Relaxed structures: HfSiC2

In strained HfSiC2, one Hf atom in 8 (site 1 of 2) was replaced by Sc or Nb. All runs used one cell of 32 atoms, in which the atoms and the lattice normal to the strained plane relaxed.

HfSiC2 (Cm), under -1.5% of biaxial strain in the (11-20) plane (on the ordered crystal's own axes), relaxed in PBE:
{"group": "Cm", "cell": {"a": 5.685, "b": 3.37, "c": 10.873, "beta": 90.0}, "sites": [["C", "2a", 0.1733, 0.5, 0.2779], ["C", "2a", 0.328, 0, 0.0022], ["C", "2a", 0.3367, 0, 0.4991], ["C", "2a", 0.4982, 0.5, 0.7231], ["Hf", "2a", 0.3359, 0, 0.2016], ["Hf", "2a", 0.4916, 0.5, 0.9264], ["Si", "2a", 0.1709, 0.5, 0.4472], ["Si", "2a", 0.332, 0, 0.6745]]}

Sc substituting for Hf (site 1 of 2) in HfSiC2 (Cm), under -1.5% of biaxial strain in the (11-20) plane (on the ordered crystal's own axes), 1 in 8, relaxed in PBE:
32
Lattice="0 5.6852 3.3648 0 5.6852 -3.3648 -10.8734 0 3.3648" pbc="T T T"
Si -3.534 6.641 -1.682
C -5.447 3.779 0.003
Si -3.535 3.793 -0.007
C -3.018 5.697 0
Hf -0.794 5.713 0.009
Si -6.005 7.561 0
Si -3.535 9.479 0.007
C -5.443 0.934 1.682
C -3.018 2.854 1.682
Hf -0.794 2.877 1.682
C -7.848 4.714 1.682
Si -6.008 4.719 1.682
C -10.84 6.639 1.682
Hf -8.692 6.63 1.682
C -5.446 6.617 1.682
Si -3.535 6.648 1.682
C -3.057 8.542 1.682
Sc -0.818 8.564 1.682
Si -6.007 10.402 1.682
C -10.835 9.494 3.347
C -7.846 1.87 3.366
C -10.835 3.809 3.383
Hf -8.695 3.787 3.366
C -5.447 3.779 3.362
C -3.018 5.697 3.364
Hf -0.794 5.713 3.356
C -7.846 7.555 3.364
Si -6.005 7.561 3.364
Hf -8.695 9.472 3.364
C -7.847 4.711 5.047
C -10.831 6.631 5.047
Hf -8.692 6.628 5.047

Sc substituting for Hf (site 1 of 2) in HfSiC2 (Cm), under -1.5% of biaxial strain in the (11-20) plane (on the ordered crystal's own axes), 1 in 8, relaxed in r2SCAN:
32
Lattice="0 5.6852 3.3388 0 5.6852 -3.3388 -10.8734 0 3.3388" pbc="T T T"
Si -3.54 6.638 -1.669
C -5.448 3.785 0.003
Si -3.542 3.791 -0.006
C -3.016 5.692 0
Hf -0.791 5.698 0.008
Si -6.012 7.569 0
Si -3.542 9.476 0.006
C -5.444 0.94 1.669
C -3.014 2.849 1.669
Hf -0.79 2.863 1.669
C -7.848 4.726 1.669
Si -6.015 4.727 1.669
C -10.835 6.63 1.669
Hf -8.688 6.635 1.669
C -5.447 6.624 1.669
Si -3.541 6.645 1.669
C -3.059 8.536 1.669
Sc -0.818 8.548 1.669
Si -6.014 10.412 1.669
C -7.847 1.881 3.34
Hf -8.69 3.792 3.34
C -5.448 3.785 3.336
C -3.016 5.692 3.339
Hf -0.791 5.698 3.33
C -7.847 7.567 3.338
Si -6.012 7.569 3.339
C -10.827 9.488 3.318
Hf -8.69 9.477 3.337
C -10.827 3.802 3.36
C -7.847 4.724 5.008
C -10.825 6.616 5.008
Hf -8.689 6.633 5.008

Nb substituting for Hf (site 1 of 2) in HfSiC2 (Cm), under -1.5% of biaxial strain in the (11-20) plane (on the ordered crystal's own axes), 1 in 8, spin-polarized, relaxed in PBE:
32
Lattice="0 5.6852 3.35 0 5.6852 -3.35 -10.8734 0 3.35" pbc="T T T"
Si -3.545 6.641 -1.675
C -0.014 3.771 -0.059
C -5.43 3.776 -0.008
Si -3.525 3.803 0.006
C -3.013 5.701 -0.001
Hf -0.809 5.721 -0.012
Si -6.008 7.568 -0.001
Si -3.525 9.488 -0.006
C -0.014 9.456 0.059
C -5.448 0.935 1.675
C -3.015 2.852 1.675
Hf -0.812 2.867 1.675
C -7.834 4.702 1.675
Si -5.996 4.721 1.675
Hf -8.682 6.623 1.675
C -5.434 6.63 1.675
Si -3.528 6.635 1.675
C -10.848 6.652 1.675
C -0.003 6.698 1.675
C -2.952 8.539 1.675
Nb -0.789 8.546 1.675
Si -6.012 10.406 1.675
C -7.847 1.874 3.345
Hf -8.7 3.782 3.347
C -5.43 3.776 3.358
C -3.013 5.701 3.351
Hf -0.809 5.721 3.362
C -7.847 7.559 3.355
Si -6.008 7.568 3.351
Hf -8.7 9.467 3.353
C -7.858 4.705 5.025
Hf -8.693 6.622 5.025

Nb substituting for Hf (site 1 of 2) in HfSiC2 (Cm), under -1.5% of biaxial strain in the (11-20) plane (on the ordered crystal's own axes), 1 in 8, spin-polarized, relaxed in r2SCAN:
32
Lattice="0 5.6852 3.3259 0 5.6852 -3.3259 -10.8734 0 3.3259" pbc="T T T"
Si -3.551 6.638 -1.663
C -0.008 3.768 -0.054
C -5.432 3.781 -0.008
Si -3.533 3.8 0.006
C -3.01 5.695 -0.001
Hf -0.808 5.711 -0.011
Si -6.015 7.574 -0.001
Si -3.533 9.485 -0.006
C -0.008 9.453 0.054
C -5.449 0.94 1.663
C -3.013 2.848 1.663
Hf -0.813 2.851 1.663
C -7.836 4.712 1.663
Si -6.004 4.727 1.663
C -10.842 6.644 1.663
Hf -8.677 6.626 1.663
C -5.435 6.634 1.663
Si -3.535 6.631 1.663
C -2.953 8.534 1.663
Nb -0.788 8.536 1.663
Si -6.018 10.412 1.663
C -7.848 1.885 3.322
Hf -8.693 3.786 3.323
C -5.432 3.781 3.334
C -3.01 5.695 3.327
Hf -0.808 5.711 3.337
C -7.848 7.57 3.33
Si -6.015 7.574 3.327
Hf -8.693 9.471 3.329
C -7.858 4.715 4.989
Hf -8.684 6.626 4.989
C -10.867 6.693 4.989
